Relaxed structures: TiMo2NbC4

One point defect at a time was put into TiMo2NbC4: C vacancy (next to 3 Mo, 2 Nb and 1 Ti); Nb vacancy; Nb-on-Mo antisite. The perfect cell has 32 atoms. Its lattice was held, and the atoms relaxed.

TiMo2NbC4 (P-1), relaxed in r2SCAN:
{"group": "P-1", "cell": {"a": 3.086, "b": 5.358, "c": 5.379, "alpha": 99.21, "beta": 90.0, "gamma": 106.74}, "sites": [["C", "2i", 0.1192, 0.238, 0.875], ["C", "2i", 0.3708, 0.7416, 0.6267], ["Mo", "2i", 0.2485, 0.4982, 0.2271], ["Nb", "1b", 0, 0, 0.5], ["Ti", "1d", 0.5, 0, 0]]}

TiMo2NbC4 (P-1), relaxed in PBEsol:
{"group": "P-1", "cell": {"a": 3.067, "b": 5.318, "c": 5.343, "alpha": 99.37, "beta": 90.0, "gamma": 106.76}, "sites": [["C", "2i", 0.1196, 0.2387, 0.8759], ["C", "2i", 0.3703, 0.7406, 0.6262], ["Mo", "2i", 0.2491, 0.4995, 0.2299], ["Nb", "1b", 0, 0, 0.5], ["Ti", "1d", 0.5, 0, 0]]}

TiMo2NbC4 (P-1), relaxed in r2SCAN+D3(BJ)-ATM:
{"group": "P-1", "cell": {"a": 3.08, "b": 5.347, "c": 5.369, "alpha": 99.22, "beta": 90.0, "gamma": 106.74}, "sites": [["C", "2i", 0.1191, 0.2378, 0.8751], ["C", "2i", 0.3707, 0.7415, 0.6266], ["Mo", "2i", 0.2488, 0.4985, 0.2273], ["Nb", "1b", 0, 0, 0.5], ["Ti", "1d", 0.5, 0, 0]]}

A neutral C vacancy (next to 3 Mo, 2 Nb and 1 Ti) in TiMo2NbC4 (P-1), 32-atom cell, relaxed in r2SCAN:
31
Lattice="5.1314 -4.6292 0.0136 4.2185 1.5431 5.315 -6.0443 -1.5431 5.2878" pbc="T T T"
Mo 2.326 -3.15 1.23
C 0.997 -1.546 1.977
Nb -0.395 -0.015 2.637
Nb 4.545 -1.6 2.678
C 3.237 -3.079 3.33
C -1.897 -1.551 3.318
C 3.235 -0.002 3.326
Mo 1.864 -4.594 4.077
Mo 6.997 -3.085 4.121
Mo 1.859 -1.541 4.163
C -4.684 -1.551 4.608
C 5.563 -1.541 4.631
C 0.419 -3.073 4.658
C 0.438 -0.01 4.681
Ti -0.974 -1.529 5.197
Ti -0.9 -4.602 5.33
Ti 4.228 -3.122 5.337
Ti 4.248 -0.012 5.303
C 2.904 -4.625 5.973
C -2.288 -3.084 5.952
C 8.034 -3.097 5.986
C 2.868 -1.546 5.983
Mo 1.514 -3.17 6.508
Mo -3.693 -1.467 6.493
Mo 1.515 0.094 6.527
C 0.051 -4.594 7.277
C 5.195 -3.119 7.309
Nb 3.726 -1.546 7.919
Nb 3.682 -4.56 8.028
C 2.302 -3.089 8.616
Mo 1.029 -1.572 9.416

A neutral C vacancy (next to 3 Mo, 2 Nb and 1 Ti) in TiMo2NbC4 (P-1), 32-atom cell, relaxed in PBEsol:
31
Lattice="5.0918 -4.6011 0.0055 4.1776 1.5337 5.2698 -6.006 -1.5337 5.2589" pbc="T T T"
Mo 2.312 -3.121 1.228
C 0.997 -1.537 1.968
Nb -0.41 -0.011 2.628
Nb 4.527 -1.586 2.653
C 3.205 -3.058 3.298
C -1.893 -1.541 3.295
C 3.202 -0.003 3.296
Mo 1.841 -4.577 4.029
Mo 6.935 -3.069 4.054
Mo 1.835 -1.53 4.104
C 0.413 -3.057 4.628
C -4.654 -1.543 4.588
C 5.516 -1.53 4.596
C 0.428 -0.009 4.65
Ti -0.975 -1.519 5.167
Ti -0.905 -4.582 5.287
Ti 4.185 -3.095 5.292
Ti 4.2 -0.013 5.259
C 2.864 -4.595 5.918
C -2.279 -3.066 5.911
C 7.955 -3.079 5.923
C 2.833 -1.536 5.932
Mo 1.493 -3.142 6.468
Mo -3.67 -1.469 6.472
Mo 1.496 0.085 6.486
C 0.045 -4.568 7.227
C 5.145 -3.098 7.247
Nb 3.69 -1.537 7.871
Nb 3.646 -4.538 7.955
C 2.269 -3.07 8.551
Mo 0.997 -1.554 9.337

A neutral C vacancy (next to 3 Mo, 2 Nb and 1 Ti) in TiMo2NbC4 (P-1), 32-atom cell, relaxed in r2SCAN+D3(BJ)-ATM:
31
Lattice="5.1204 -4.6199 0.0128 4.2087 1.54 5.3035 -6.0321 -1.54 5.2778" pbc="T T T"
Mo 2.322 -3.143 1.227
C 0.996 -1.543 1.974
Nb -0.396 -0.014 2.634
Nb 4.539 -1.594 2.671
C 3.229 -3.072 3.322
C -1.894 -1.548 3.312
C 3.227 -0.002 3.318
Mo 1.859 -4.587 4.069
Mo 6.981 -3.08 4.108
Mo 1.855 -1.538 4.151
C 0.417 -3.067 4.649
C -4.676 -1.548 4.6
C 5.549 -1.537 4.621
C 0.435 -0.01 4.672
Ti -0.971 -1.526 5.189
Ti -0.9 -4.594 5.318
Ti 4.217 -3.114 5.326
Ti 4.236 -0.012 5.292
C -2.283 -3.078 5.94
C 2.896 -4.616 5.96
C 8.016 -3.092 5.972
C 2.862 -1.543 5.971
Mo 1.509 -3.16 6.497
Mo -3.686 -1.466 6.482
Mo 1.51 0.09 6.514
C 0.05 -4.585 7.262
C 5.183 -3.113 7.293
Nb 3.719 -1.543 7.904
Nb 3.675 -4.553 8.009
C 2.296 -3.083 8.597
Mo 1.023 -1.567 9.393

A neutral Nb vacancy in TiMo2NbC4 (P-1), 32-atom cell, relaxed in r2SCAN:
{"group": "P-1", "cell": {"a": 6.911, "b": 6.959, "c": 8.178, "alpha": 90.23, "beta": 114.91, "gamma": 107.64}, "sites": [["C", "2i", 0.063, 0.7141, 0.5971], ["C", "2i", 0.0659, 0.2186, 0.0987], ["C", "2i", 0.1862, 0.1514, 0.7853], ["C", "2i", 0.1876, 0.6571, 0.2845], ["C", "2i", 0.3126, 0.5944, 0.9661], ["C", "2i", 0.3128, 0.0912, 0.4643], ["C", "2i", 0.4342, 0.5295, 0.6509], ["C", "2i", 0.4418, 0.0369, 0.1567], ["Mo", "2i", 0.1266, 0.4154, 0.6933], ["Mo", "2i", 0.1288, 0.9476, 0.2072], ["Mo", "2i", 0.3483, 0.7975, 0.5663], ["Mo", "2i", 0.3907, 0.3196, 0.0753], ["Nb", "1c", 0, 0.5, 0], ["Nb", "2i", 0.487, 0.2381, 0.7398], ["Ti", "2i", 0.2396, 0.3726, 0.3808], ["Ti", "2i", 0.2427, 0.8812, 0.873]]}

A neutral Nb vacancy in TiMo2NbC4 (P-1), 32-atom cell, relaxed in PBEsol:
{"group": "P-1", "cell": {"a": 6.863, "b": 6.898, "c": 8.129, "alpha": 90.28, "beta": 114.91, "gamma": 107.51}, "sites": [["C", "2i", 0.0615, 0.7162, 0.5958], ["C", "2i", 0.0642, 0.2175, 0.0966], ["C", "2i", 0.1844, 0.1512, 0.7823], ["C", "2i", 0.1879, 0.656, 0.2846], ["C", "2i", 0.3122, 0.0907, 0.4643], ["C", "2i", 0.3131, 0.595, 0.9659], ["C", "2i", 0.4352, 0.5313, 0.651], ["C", "2i", 0.4402, 0.0357, 0.1555], ["Mo", "2i", 0.1221, 0.9414, 0.1985], ["Mo", "2i", 0.1233, 0.4218, 0.6861], ["Mo", "2i", 0.3553, 0.8047, 0.5634], ["Mo", "2i", 0.3839, 0.3167, 0.0701], ["Nb", "1c", 0, 0.5, 0], ["Nb", "2i", 0.4875, 0.241, 0.7426], ["Ti", "2i", 0.2434, 0.8769, 0.8703], ["Ti", "2i", 0.2441, 0.3696, 0.3792]]}

A neutral Nb vacancy in TiMo2NbC4 (P-1), 32-atom cell, relaxed in r2SCAN+D3(BJ)-ATM:
{"group": "P-1", "cell": {"a": 6.897, "b": 6.943, "c": 8.162, "alpha": 90.23, "beta": 114.91, "gamma": 107.63}, "sites": [["C", "2i", 0.0628, 0.7145, 0.5969], ["C", "2i", 0.0655, 0.2183, 0.0981], ["C", "2i", 0.1858, 0.151, 0.7844], ["C", "2i", 0.1877, 0.6568, 0.2845], ["C", "2i", 0.3127, 0.5947, 0.9661], ["C", "2i", 0.3129, 0.0911, 0.4643], ["C", "2i", 0.4345, 0.5298, 0.6509], ["C", "2i", 0.4415, 0.0366, 0.1564], ["Mo", "2i", 0.126, 0.4163, 0.6921], ["Mo", "2i", 0.1271, 0.9462, 0.2057], ["Mo", "2i", 0.3493, 0.7985, 0.5658], ["Mo", "2i", 0.3895, 0.3192, 0.0742], ["Nb", "1c", 0, 0.5, 0], ["Nb", "2i", 0.4868, 0.2385, 0.7401], ["Ti", "2i", 0.2403, 0.372, 0.3806], ["Ti", "2i", 0.2428, 0.8804, 0.8726]]}

A neutral Nb-on-Mo antisite in TiMo2NbC4 (P-1), 32-atom cell, relaxed in r2SCAN:
32
Lattice="5.1314 -4.6292 0.0136 4.2185 1.5431 5.315 -6.0443 -1.5431 5.2878" pbc="T T T"
Mo 2.351 -3.119 1.236
C 0.99 -1.543 1.989
Nb -0.434 -3.083 2.646
Nb -0.469 -0.005 2.64
Nb 4.649 -1.557 2.654
C 3.237 -3.085 3.343
C -1.881 -1.527 3.309
C 3.237 -0.005 3.338
Mo 1.872 -4.605 4.106
Mo 7.01 -3.113 4.123
Mo 1.863 -1.536 4.117
C 0.424 -3.085 4.647
C -4.699 -1.539 4.632
C 0.424 0 4.644
C 5.564 -1.551 4.662
Ti -0.907 -4.634 5.304
Ti 4.229 -3.088 5.315
Ti -0.916 -1.545 5.312
Ti 4.218 0.003 5.319
C 2.88 -4.624 5.973
C -2.275 -3.083 5.953
C 8.02 -3.091 5.985
C 2.888 -1.544 5.976
Mo 1.438 -3.086 6.515
Mo -3.719 -1.499 6.53
Mo 1.442 -0.001 6.522
C 0.061 -4.618 7.287
C 5.199 -3.092 7.299
C 0.049 -1.547 7.255
Nb 3.754 -4.616 7.973
C 2.337 -3.099 8.628
Nb 0.967 -1.548 9.329

A neutral Nb-on-Mo antisite in TiMo2NbC4 (P-1), 32-atom cell, relaxed in PBEsol:
32
Lattice="5.0918 -4.6011 0.0055 4.1776 1.5337 5.2698 -6.006 -1.5337 5.2589" pbc="T T T"
Mo 2.335 -3.082 1.236
C 0.98 -1.534 1.975
Nb -0.441 -3.065 2.631
Nb 4.616 -1.542 2.632
Nb -0.465 -0.002 2.625
C 3.206 -3.065 3.311
C -1.875 -1.515 3.287
C 3.203 -0.005 3.306
Mo 1.847 -4.585 4.053
Mo 6.946 -3.085 4.063
Mo 1.842 -1.53 4.063
C 0.418 -3.066 4.617
C -4.671 -1.528 4.612
C 5.515 -1.542 4.625
C 0.417 0 4.615
Ti -0.912 -4.602 5.269
Ti 4.186 -3.067 5.272
Ti -0.921 -1.538 5.27
Ti 4.176 0.001 5.273
C 2.84 -4.597 5.92
C -2.262 -3.064 5.912
C 7.939 -3.071 5.926
C 2.855 -1.535 5.922
Mo 1.418 -3.057 6.483
Mo -3.69 -1.514 6.498
Mo 1.423 -0.01 6.488
C 0.057 -4.591 7.235
C 5.152 -3.074 7.238
C 0.038 -1.537 7.202
Nb 3.713 -4.594 7.907
C 2.304 -3.082 8.56
Nb 0.94 -1.537 9.254

A neutral Nb-on-Mo antisite in TiMo2NbC4 (P-1), 32-atom cell, relaxed in r2SCAN+D3(BJ)-ATM:
32
Lattice="5.1204 -4.6199 0.0128 4.2087 1.54 5.3035 -6.0321 -1.54 5.2778" pbc="T T T"
Mo 2.347 -3.117 1.236
C 0.988 -1.54 1.984
Nb -0.436 -3.079 2.639
Nb 4.639 -1.554 2.647
Nb -0.467 -0.004 2.636
C 3.228 -3.079 3.336
C -1.877 -1.523 3.303
C 3.23 -0.006 3.329
Mo 1.866 -4.596 4.095
Mo 6.994 -3.105 4.111
Mo 1.858 -1.535 4.106
C 0.421 -3.079 4.638
C -4.69 -1.536 4.624
C 0.423 0 4.635
C 5.55 -1.549 4.653
Ti -0.906 -4.624 5.293
Ti 4.219 -3.083 5.303
Ti -0.915 -1.542 5.301
Ti 4.209 0.004 5.308
C -2.272 -3.076 5.941
C 2.876 -4.615 5.959
C 8.005 -3.085 5.971
C 2.879 -1.541 5.963
Mo 1.434 -3.086 6.504
Mo -3.711 -1.49 6.519
Mo 1.438 0.006 6.512
C 0.048 -1.544 7.24
C 0.059 -4.608 7.272
C 5.186 -3.086 7.284
Nb 3.745 -4.607 7.955
C 2.33 -3.093 8.611
Nb 0.963 -1.546 9.31
